Relaxed structures: CoAuIn3

Films of CoAuIn3 with (11-20) faces were cut to different thicknesses. Each has the bulk's composition, and bare surfaces. Indices refer to the conventional cell of the ordered crystal (P3m1). The in-plane lattice was held at the bulk's, and all atoms relaxed.

CoAuIn3 (P3m1), relaxed in r2SCAN:
{"group": "P3m1", "cell": {"a": 4.517, "c": 5.527}, "sites": [["Au", "1b", "1/3", "2/3", 0.8364], ["Co", "1a", 0, 0, 0.1394], ["In", "1a", 0, 0, 0.6297], ["In", "1b", "1/3", "2/3", 0.3394], ["In", "1c", "2/3", "1/3", 0.055]]}

CoAuIn3 (P3m1), relaxed in PBEsol:
{"group": "P3m1", "cell": {"a": 4.493, "c": 5.495}, "sites": [["Au", "1b", "1/3", "2/3", 0.8388], ["Co", "1a", 0, 0, 0.137], ["In", "1a", 0, 0, 0.629], ["In", "1b", "1/3", "2/3", 0.3411], ["In", "1c", "2/3", "1/3", 0.054]]}

CoAuIn3 (P3m1), relaxed in r2SCAN+rVV10:
{"group": "P3m1", "cell": {"a": 4.493, "c": 5.504}, "sites": [["Au", "1b", "1/3", "2/3", 0.8372], ["Co", "1a", 0, 0, 0.139], ["In", "1a", 0, 0, 0.6294], ["In", "1b", "1/3", "2/3", 0.3401], ["In", "1c", "2/3", "1/3", 0.0543]]}

The (11-20) surface of CoAuIn3 (P3m1), 4.5 Å film, relaxed in r2SCAN:
10
Lattice="5.5264 0 0 0 7.8255 0 0 0 15.2464" pbc="T T F"
In 5.3 1.143 6.201
In 2.027 6.538 6.441
Au 0.854 3.947 6.511
In 3.61 4.054 6.514
Co 4.789 6.49 6.91
Co 4.789 2.578 8.336
Au 0.854 0.034 8.735
In 3.61 0.141 8.732
In 2.027 2.625 8.805
In 5.3 5.056 9.046

The (11-20) surface of CoAuIn3 (P3m1), 4.5 Å film, relaxed in PBEsol:
10
Lattice="5.4946 0 0 0 7.7818 0 0 0 15.2464" pbc="T T F"
In 5.284 1.142 6.21
In 2.017 6.506 6.448
Au 0.834 3.932 6.518
In 3.58 4.025 6.52
Co 4.768 6.444 6.897
Co 4.768 2.553 8.349
Au 0.834 0.041 8.729
In 3.58 0.134 8.726
In 2.017 2.615 8.798
In 5.284 5.033 9.036

The (11-20) surface of CoAuIn3 (P3m1), 4.5 Å film, relaxed in r2SCAN+rVV10:
10
Lattice="5.5043 0 0 0 7.7819 0 0 0 15.2464" pbc="T T F"
In 5.292 1.144 6.21
In 2.02 6.508 6.436
Au 0.843 3.927 6.514
In 3.589 4.022 6.519
Co 4.769 6.449 6.894
Co 4.769 2.558 8.352
Au 0.843 0.036 8.733
In 3.589 0.131 8.727
In 2.02 2.617 8.81
In 5.292 5.035 9.037

The (11-20) surface of CoAuIn3 (P3m1), 6.7 Å film, relaxed in r2SCAN:
15
Lattice="5.5264 0 0 0 7.8255 0 0 0 17.4928" pbc="T T F"
In 3.662 4.07 6.263
In 5.182 1.248 6.357
In 1.972 6.572 6.363
Au 0.909 3.854 6.569
Co 4.762 6.541 6.663
Au 0.873 0.068 8.746
Co 4.876 2.476 8.746
In 2.213 2.607 8.746
In 5.188 5.123 8.746
In 3.614 7.758 8.746
Co 4.762 6.541 10.83
Au 0.909 3.854 10.924
In 5.182 1.248 11.136
In 1.972 6.572 11.13
In 3.662 4.07 11.229

The (11-20) surface of CoAuIn3 (P3m1), 6.7 Å film, relaxed in PBEsol:
15
Lattice="5.4946 0 0 0 7.7818 0 0 0 17.4928" pbc="T T F"
In 3.625 4.036 6.306
In 5.173 1.243 6.367
In 1.971 6.538 6.377
Au 0.883 3.841 6.56
Co 4.745 6.499 6.673
Au 0.857 0.06 8.746
Co 4.842 2.468 8.746
In 2.179 2.593 8.746
In 5.19 5.099 8.746
In 3.587 7.721 8.746
Co 4.745 6.499 10.82
Au 0.883 3.841 10.932
In 5.173 1.243 11.126
In 1.971 6.538 11.116
In 3.625 4.036 11.187

The (11-20) surface of CoAuIn3 (P3m1), 6.7 Å film, relaxed in r2SCAN+rVV10:
15
Lattice="5.5043 0 0 0 7.7819 0 0 0 17.4928" pbc="T T F"
In 3.64 4.031 6.305
In 5.173 1.24 6.361
In 1.974 6.542 6.364
Au 0.897 3.84 6.572
Co 4.745 6.5 6.663
Au 0.866 0.061 8.746
Co 4.843 2.471 8.746
In 2.185 2.59 8.746
In 5.19 5.107 8.746
In 3.597 7.72 8.746
Co 4.745 6.5 10.83
Au 0.897 3.84 10.921
In 5.173 1.24 11.132
In 1.974 6.542 11.128
In 3.64 4.031 11.188

The (11-20) surface of CoAuIn3 (P3m1), 9.0 Å film, relaxed in r2SCAN:
20
Lattice="5.5264 0 0 0 7.8255 0 0 0 19.7392" pbc="T T F"
In 3.638 4.097 6.305
In 1.968 6.601 6.33
In 5.249 1.248 6.369
Au 0.865 3.909 6.506
Co 4.774 6.545 6.647
In 2.113 2.582 8.645
In 3.638 7.782 8.696
Co 4.793 2.532 8.754
In 5.21 5.166 8.751
Au 0.911 7.798 8.837
Au 0.911 3.885 10.902
In 5.21 1.253 10.988
In 3.638 3.869 11.044
Co 4.793 6.444 10.985
In 2.113 6.495 11.094
Co 4.774 2.632 13.092
Au 0.865 7.821 13.233
In 3.638 0.184 13.434
In 1.968 2.688 13.409
In 5.249 5.16 13.37

The (11-20) surface of CoAuIn3 (P3m1), 9.0 Å film, relaxed in PBEsol:
20
Lattice="5.4946 0 0 0 7.7818 0 0 0 19.7392" pbc="T T F"
In 3.607 4.066 6.335
In 1.967 6.566 6.35
In 5.222 1.244 6.379
Au 0.848 3.895 6.52
Co 4.757 6.504 6.667
In 2.097 2.571 8.655
In 3.608 7.736 8.706
Co 4.774 2.515 8.754
In 5.195 5.134 8.763
Au 0.892 7.755 8.821
Au 0.892 3.865 10.918
In 5.195 1.243 10.976
In 3.608 3.845 11.033
Co 4.774 6.406 10.986
In 2.097 6.462 11.084
Co 4.757 2.613 13.072
Au 0.848 0.004 13.219
In 3.607 0.175 13.404
In 1.967 2.675 13.39
In 5.222 5.135 13.361

The (11-20) surface of CoAuIn3 (P3m1), 9.0 Å film, relaxed in r2SCAN+rVV10:
20
Lattice="5.5043 0 0 0 7.7819 0 0 0 19.7392" pbc="T T F"
In 1.972 6.567 6.337
In 5.234 1.238 6.372
In 3.617 4.058 6.35
Au 0.856 3.897 6.53
Co 4.76 6.501 6.657
Co 4.769 2.522 8.744
In 2.097 2.568 8.66
In 3.622 7.739 8.702
In 5.196 5.144 8.768
Au 0.905 7.755 8.826
Au 0.905 3.864 10.913
In 5.196 1.253 10.971
In 3.622 3.848 11.037
Co 4.769 6.413 10.995
In 2.097 6.459 11.079
Co 4.76 2.61 13.082
Au 0.856 0.006 13.209
In 3.617 0.167 13.389
In 1.972 2.676 13.403
In 5.234 5.129 13.367
